SrGa2Bi (P4/mmm)

This crystal was derived from SrSn2Bi (P4/mmm) by replacing Sn by Ga.

Method
Our DFT code relaxed the cell in r2SCAN, with our DFT code's soft PAW datasets, plane waves to 500 eV, Gaussian smearing of 0.1 eV. A copy was also relaxed with the hybrid HSE06 (our DFT code), PBEsol (our DFT code) and the machine-learned potential PET-MAD-S 1.6.

Computing times, on virtual CPUs of a shared AMD EPYC server
Method | k-points | One run
r2SCAN (our DFT code) | 8×8×7 | 34 s on 1 CPU
r2SCAN (VASP) | 8×8×7 | not given
PBEsol (our DFT code) | 8×8×7 | 20 s on 1 CPU
LAK (VASP) | 8×8×7 | not given
HSE06 (our DFT code) | 7×7×6 | 54 s on 2 CPUs
PET-MAD-S 1.6 | n/a | under 1 s on 1 CPU
One run is the wall time to compute the 4-atom cell from scratch, at fixed geometry with those k-points, plus any analysis of its bands, orbitals and charges, which differs between methods.

A machine-learned potential finds that this structure, once disturbed, distorts and gains at least 52 meV per atom. The Fermi velocity is from interpolated bands, which at times puts it 10 to 20% too low. HSE06 tends to make a metal's bands too wide and its moments too large, so a GGA is often nearer to measurement. The density of states is a broadened average over interpolated bands, and can be 20% or more from the value at the Fermi level itself.

Structure
The crystal is tetragonal (P4/mmm). Its primitive cell in extended XYZ format, in Å:
4
Lattice="4.728 0 0 0 4.728 0 0 0 4.7242" pbc="T T T"
Sr 0 0 0
Ga 0 2.364 2.362
Ga 2.364 0 2.362
Bi 2.364 2.364 0

Properties
Property | r2SCAN | HSE06 | PBEsol | PET-MAD-S 1.6
Formation energy (eV/atom) | −0.308 | −0.316 | −0.339 | −0.336
Volume per atom (Å³) | 26.40 | 26.62 | 25.24 | 26.37
Bulk modulus (GPa) | n/a | 36 | 42 | 38
Density of states at E_F (states/eV per atom) | 0.47 | 0.45 | 0.50 | n/a
Shear modulus (GPa) | n/a | n/a | 22 | 21
Debye temperature from elasticity (K) | n/a | n/a | 200 | 195
Highest phonon at Γ (cm⁻¹) | 149 | 147 | 152 | 148
Mean Fermi velocity (10⁵ m/s) | 6.3 | 6.2 | 5.9 | n/a

It has no band gap in r2SCAN. It has none in HSE06 either. With 10×10×10 k-points in place of 8×8×7, r2SCAN gives a mean Fermi velocity of 6.9 × 10⁵ m/s.

Stability
At 0 K, r2SCAN finds it unstable, with imaginary vibration at the zone centre (down to 59i cm⁻¹).